Relaxed structures: Ge5SSe2Te2

Biaxial strain was applied to Ge5SSe2Te2 in the (0001) plane. Positive strain is tensile. The atoms and the rest of the lattice relaxed, so that the only stress is the imposed one.

Ge5SSe2Te2 (R3m), relaxed in optB86b-vdW (VASP):
{"group": "R3m", "cell": {"a": 4.047, "c": 51.189}, "sites": [["Ge", "3a", 0, 0, 0.1998], ["Ge", "3a", 0, 0, 0.3961], ["Ge", "3a", 0, 0, 0.598], ["Ge", "3a", 0, 0, 0.802], ["Ge", "3a", 0, 0, 0.9905], ["S", "3a", 0, 0, 0.3005], ["Se", "3a", 0, 0, 0.5064], ["Se", "3a", 0, 0, 0.9045], ["Te", "3a", 0, 0, 0.104], ["Te", "3a", 0, 0, 0.6982]]}

Ge5SSe2Te2 (R3m), -1% biaxial strain in the (0001) plane, relaxed in r2SCAN (our DFT code):
{"group": "R3m", "cell": {"a": 3.964, "c": 54.569}, "sites": [["Ge", "3a", 0, 0, 0.1984], ["Ge", "3a", 0, 0, 0.394], ["Ge", "3a", 0, 0, 0.5968], ["Ge", "3a", 0, 0, 0.7996], ["Ge", "3a", 0, 0, 0.9902], ["S", "3a", 0, 0, 0.3029], ["Se", "3a", 0, 0, 0.5078], ["Se", "3a", 0, 0, 0.9062], ["Te", "3a", 0, 0, 0.1048], ["Te", "3a", 0, 0, 0.6992]]}

Ge5SSe2Te2 (R3m), -1% biaxial strain in the (0001) plane, relaxed in PBEsol (our DFT code):
{"group": "R3m", "cell": {"a": 3.953, "c": 50.539}, "sites": [["Ge", "3a", 0, 0, 0.2001], ["Ge", "3a", 0, 0, 0.3961], ["Ge", "3a", 0, 0, 0.5983], ["Ge", "3a", 0, 0, 0.8022], ["Ge", "3a", 0, 0, 0.9906], ["S", "3a", 0, 0, 0.3003], ["Se", "3a", 0, 0, 0.5063], ["Se", "3a", 0, 0, 0.9044], ["Te", "3a", 0, 0, 0.1039], ["Te", "3a", 0, 0, 0.6978]]}

Ge5SSe2Te2 (R3m), -1% biaxial strain in the (0001) plane, relaxed in HSE06 (our DFT code):
{"group": "R3m", "cell": {"a": 3.962, "c": 53.51}, "sites": [["Ge", "3a", 0, 0, 0.1987], ["Ge", "3a", 0, 0, 0.3947], ["Ge", "3a", 0, 0, 0.5971], ["Ge", "3a", 0, 0, 0.8002], ["Ge", "3a", 0, 0, 0.9903], ["S", "3a", 0, 0, 0.3023], ["Se", "3a", 0, 0, 0.5073], ["Se", "3a", 0, 0, 0.9056], ["Te", "3a", 0, 0, 0.1046], ["Te", "3a", 0, 0, 0.6992]]}

Ge5SSe2Te2 (R3m), +1% biaxial strain in the (0001) plane, relaxed in r2SCAN (our DFT code):
{"group": "R3m", "cell": {"a": 4.044, "c": 52.892}, "sites": [["Ge", "3a", 0, 0, 0.1984], ["Ge", "3a", 0, 0, 0.3946], ["Ge", "3a", 0, 0, 0.5968], ["Ge", "3a", 0, 0, 0.8], ["Ge", "3a", 0, 0, 0.9901], ["S", "3a", 0, 0, 0.3026], ["Se", "3a", 0, 0, 0.5075], ["Se", "3a", 0, 0, 0.9058], ["Te", "3a", 0, 0, 0.1047], ["Te", "3a", 0, 0, 0.6994]]}

Ge5SSe2Te2 (R3m), +1% biaxial strain in the (0001) plane, relaxed in PBEsol (our DFT code):
{"group": "R3m", "cell": {"a": 4.033, "c": 49.514}, "sites": [["Ge", "3a", 0, 0, 0.0095], ["Ge", "3a", 0, 0, 0.1975], ["Ge", "3a", 0, 0, 0.4016], ["Ge", "3a", 0, 0, 0.6037], ["Ge", "3a", 0, 0, 0.7998], ["S", "3a", 0, 0, 0.6999], ["Se", "3a", 0, 0, 0.0957], ["Se", "3a", 0, 0, 0.4938], ["Te", "3a", 0, 0, 0.3023], ["Te", "3a", 0, 0, 0.8962]]}

Ge5SSe2Te2 (R3m), +1% biaxial strain in the (0001) plane, relaxed in HSE06 (our DFT code):
{"group": "R3m", "cell": {"a": 4.042, "c": 52.135}, "sites": [["Ge", "3a", 0, 0, 0.0097], ["Ge", "3a", 0, 0, 0.1995], ["Ge", "3a", 0, 0, 0.4029], ["Ge", "3a", 0, 0, 0.6049], ["Ge", "3a", 0, 0, 0.8014], ["S", "3a", 0, 0, 0.6979], ["Se", "3a", 0, 0, 0.0946], ["Se", "3a", 0, 0, 0.493], ["Te", "3a", 0, 0, 0.3007], ["Te", "3a", 0, 0, 0.8955]]}

Ge5SSe2Te2 (R3m), +2% biaxial strain in the (0001) plane, relaxed in r2SCAN (our DFT code):
{"group": "R3m", "cell": {"a": 4.084, "c": 52.241}, "sites": [["Ge", "3a", 0, 0, 0.1984], ["Ge", "3a", 0, 0, 0.3948], ["Ge", "3a", 0, 0, 0.5968], ["Ge", "3a", 0, 0, 0.8002], ["Ge", "3a", 0, 0, 0.9901], ["S", "3a", 0, 0, 0.3025], ["Se", "3a", 0, 0, 0.5074], ["Se", "3a", 0, 0, 0.9058], ["Te", "3a", 0, 0, 0.1047], ["Te", "3a", 0, 0, 0.6994]]}

Ge5SSe2Te2 (R3m), +2% biaxial strain in the (0001) plane, relaxed in PBEsol (our DFT code):
{"group": "R3m", "cell": {"a": 4.073, "c": 49.023}, "sites": [["Ge", "3a", 0, 0, 0.0095], ["Ge", "3a", 0, 0, 0.1974], ["Ge", "3a", 0, 0, 0.4016], ["Ge", "3a", 0, 0, 0.6036], ["Ge", "3a", 0, 0, 0.7997], ["S", "3a", 0, 0, 0.7], ["Se", "3a", 0, 0, 0.0958], ["Se", "3a", 0, 0, 0.4939], ["Te", "3a", 0, 0, 0.3023], ["Te", "3a", 0, 0, 0.8962]]}

Ge5SSe2Te2 (R3m), +2% biaxial strain in the (0001) plane, relaxed in optB86b-vdW (VASP):
{"group": "R3m", "cell": {"a": 4.128, "c": 50.097}, "sites": [["Ge", "3a", 0, 0, 0.2], ["Ge", "3a", 0, 0, 0.3963], ["Ge", "3a", 0, 0, 0.5981], ["Ge", "3a", 0, 0, 0.8023], ["Ge", "3a", 0, 0, 0.9904], ["S", "3a", 0, 0, 0.3003], ["Se", "3a", 0, 0, 0.5063], ["Se", "3a", 0, 0, 0.9044], ["Te", "3a", 0, 0, 0.104], ["Te", "3a", 0, 0, 0.698]]}

Ge5SSe2Te2 (R3m), +2% biaxial strain in the (0001) plane, relaxed in HSE06 (our DFT code):
{"group": "R3m", "cell": {"a": 4.082, "c": 51.547}, "sites": [["Ge", "3a", 0, 0, 0.0098], ["Ge", "3a", 0, 0, 0.1994], ["Ge", "3a", 0, 0, 0.4029], ["Ge", "3a", 0, 0, 0.6047], ["Ge", "3a", 0, 0, 0.8013], ["S", "3a", 0, 0, 0.698], ["Se", "3a", 0, 0, 0.0946], ["Se", "3a", 0, 0, 0.493], ["Te", "3a", 0, 0, 0.3007], ["Te", "3a", 0, 0, 0.8955]]}

Ge5SSe2Te2 (R3m), +2% biaxial strain in the (0001) plane, other dimensions held, relaxed in r2SCAN (our DFT code) (doubtful: two programs disagree under PBEsol):
{"group": "R3m", "cell": {"a": 4.084, "c": 53.658}, "sites": [["Ge", "3a", 0, 0, 0.198], ["Ge", "3a", 0, 0, 0.3943], ["Ge", "3a", 0, 0, 0.5965], ["Ge", "3a", 0, 0, 0.7996], ["Ge", "3a", 0, 0, 0.9899], ["S", "3a", 0, 0, 0.303], ["Se", "3a", 0, 0, 0.5077], ["Se", "3a", 0, 0, 0.9061], ["Te", "3a", 0, 0, 0.105], ["Te", "3a", 0, 0, 0.6998]]}

Ge5SSe2Te2 (R3m), +2% biaxial strain in the (0001) plane, other dimensions held, relaxed in PBEsol (our DFT code) (doubtful: two programs disagree under PBEsol):
{"group": "R3m", "cell": {"a": 4.073, "c": 49.996}, "sites": [["Ge", "3a", 0, 0, 0.0097], ["Ge", "3a", 0, 0, 0.198], ["Ge", "3a", 0, 0, 0.402], ["Ge", "3a", 0, 0, 0.604], ["Ge", "3a", 0, 0, 0.8002], ["S", "3a", 0, 0, 0.6994], ["Se", "3a", 0, 0, 0.0954], ["Se", "3a", 0, 0, 0.4936], ["Te", "3a", 0, 0, 0.3018], ["Te", "3a", 0, 0, 0.8959]]}

Ge5SSe2Te2 (R3m), +2% biaxial strain in the (0001) plane, other dimensions held, relaxed in HSE06 (our DFT code):
{"group": "R3m", "cell": {"a": 4.082, "c": 52.774}, "sites": [["Ge", "3a", 0, 0, 0.0099], ["Ge", "3a", 0, 0, 0.1999], ["Ge", "3a", 0, 0, 0.4033], ["Ge", "3a", 0, 0, 0.6051], ["Ge", "3a", 0, 0, 0.8017], ["S", "3a", 0, 0, 0.6974], ["Se", "3a", 0, 0, 0.0943], ["Se", "3a", 0, 0, 0.4927], ["Te", "3a", 0, 0, 0.3003], ["Te", "3a", 0, 0, 0.8952]]}
